Crystal record: Hf4AgZnAl2Ga4 (P-1)

This crystal was built from Hf4AgZnAl6 (C2/m; itself made from Hf2AgAl3 by substitution) by replacing 66.7% of the Al by Ga in an ordered pattern.

Method
We optimised the atoms and lattice with plane-wave PBEsol in GPAW, keeping the symmetry. For comparison we relaxed it with the machine-learned potential PET-OMAD-S.

Computing times, on virtual CPUs of a shared server
Method | k-points | One run
PBEsol (GPAW) | 7×7×4 | 3.8 min on 8 CPUs
revTPSS (VASP) | 7×7×4 | not given
PET-OMAD-S | n/a | under 1 s on 1 CPU
One run is the wall time to compute the 12-atom cell from scratch, at fixed geometry with those k-points, plus any analysis of its bands, orbitals and charges, which differs between methods.

The density of states is a broadened average over interpolated bands, and can be 20% or more from the value at the Fermi level itself.

Structure
The crystal is triclinic (P-1). Its primitive cell in extended XYZ format, in Å:
12
Lattice="-2.6321 4.4792 -0.0078 2.6017 4.4612 -0.015 0.0223 -3.0729 -8.5571" pbc="T T T"
Ga -1.316 2.24 -0.004
Ga 0.003 1.444 -2.138
Ga 1.312 0.694 -4.286
Ga -0.011 4.423 -6.442
Al 1.301 2.231 -0.007
Al -1.305 0.703 -4.282
Zn 0 0 0
Ag -0.004 2.934 -4.29
Hf -0.03 7.412 -2.666
Hf 0.002 4.469 -1.588
Hf -0.01 1.399 -6.992
Hf 0.022 -1.545 -5.914

Properties
Formation energy (eV/atom): PBEsol gives −0.410, PET-OMAD-S gives −0.411
Volume per atom (Å³): PBEsol gives 16.70, PET-OMAD-S gives 16.57
Bulk modulus (GPa): PET-OMAD-S gives 119
Density of states within 0.4 eV of E_F (states/eV per atom): PBEsol gives 0.51

It has no band gap in PBEsol, and the states at the Fermi level are mainly Hf d.

Stability
At 0 K, PET-OMAD-S finds no imaginary vibration in a supercell of 48 atoms. Its PBEsol energy of mixing from Hf4AgZnAl6 and Hf4AgZnGa6 in the C2/m structure is −7 meV/atom.